Relaxed structures: MoReS4

A uniaxial stress strained MoReS4 along [010]. Positive strain is tensile. Indices refer to the conventional cell of the ordered crystal (Cm). On the hexagonal axes of the simpler crystal in which Mo and Re aren't told apart, [010] is of the type <11-20>. The atoms and the rest of the lattice relaxed, so that the only stress is the imposed one.

MoReS4 (Cm), -2.4% uniaxial strain along [010], relaxed in PBE+D3(BJ) (VASP):
{"group": "Cm", "cell": {"a": 12.263, "b": 3.044, "c": 5.488, "beta": 99.04}, "sites": [["Mo", "2a", 0.0001, 0.5, 0.4822], ["Re", "2a", 0.0008, 0, 0.022], ["S", "2a", 0.1264, 0.5, 0.8752], ["S", "2a", 0.1367, 0, 0.3816], ["S", "2a", 0.3639, 0.5, 0.2851], ["S", "2a", 0.3741, 0, 0.7878]]}

MoReS4 (Cm), -1.2% uniaxial strain along [010], relaxed in PBE+D3(BJ) (VASP):
{"group": "Cm", "cell": {"a": 12.209, "b": 3.081, "c": 5.475, "beta": 98.84}, "sites": [["Mo", "2a", 0.0002, 0.5, 0.482], ["Re", "2a", 0.0007, 0, 0.0208], ["S", "2a", 0.1265, 0.5, 0.8746], ["S", "2a", 0.1365, 0, 0.3806], ["S", "2a", 0.3641, 0.5, 0.2868], ["S", "2a", 0.374, 0, 0.7891]]}

MoReS4 (Cm), +1.2% uniaxial strain along [010], relaxed in PBE+D3(BJ) (VASP):
{"group": "Cm", "cell": {"a": 12.095, "b": 3.156, "c": 5.446, "beta": 98.56}, "sites": [["Mo", "2a", 0.4997, 0, 0.518], ["Re", "2a", 0.4994, 0.5, 0.9823], ["S", "2a", 0.1262, 0.5, 0.2087], ["S", "2a", 0.1354, 0, 0.7106], ["S", "2a", 0.3639, 0.5, 0.6207], ["S", "2a", 0.3734, 0, 0.1256]]}

MoReS4 (Cm), +2.4% uniaxial strain along [010], relaxed in PBE+D3(BJ) (VASP):
{"group": "Cm", "cell": {"a": 12.034, "b": 3.194, "c": 5.429, "beta": 98.37}, "sites": [["Mo", "2a", 0.0003, 0.5, 0.4819], ["Re", "2a", 0.0006, 0, 0.016], ["S", "2a", 0.1266, 0.5, 0.874], ["S", "2a", 0.1359, 0, 0.3784], ["S", "2a", 0.3648, 0.5, 0.2909], ["S", "2a", 0.3737, 0, 0.7928]]}

MoReS4 (Cm), +2.4% uniaxial strain along [010], other dimensions held, relaxed in PBE+D3(BJ) (VASP):
{"group": "Cm", "cell": {"a": 12.153, "b": 3.194, "c": 5.461, "beta": 98.72}, "sites": [["Mo", "2a", 0.0003, 0.5, 0.4819], ["Re", "2a", 0.0005, 0, 0.0167], ["S", "2a", 0.1252, 0.5, 0.8753], ["S", "2a", 0.1346, 0, 0.3795], ["S", "2a", 0.3662, 0.5, 0.2892], ["S", "2a", 0.3752, 0, 0.7915]]}
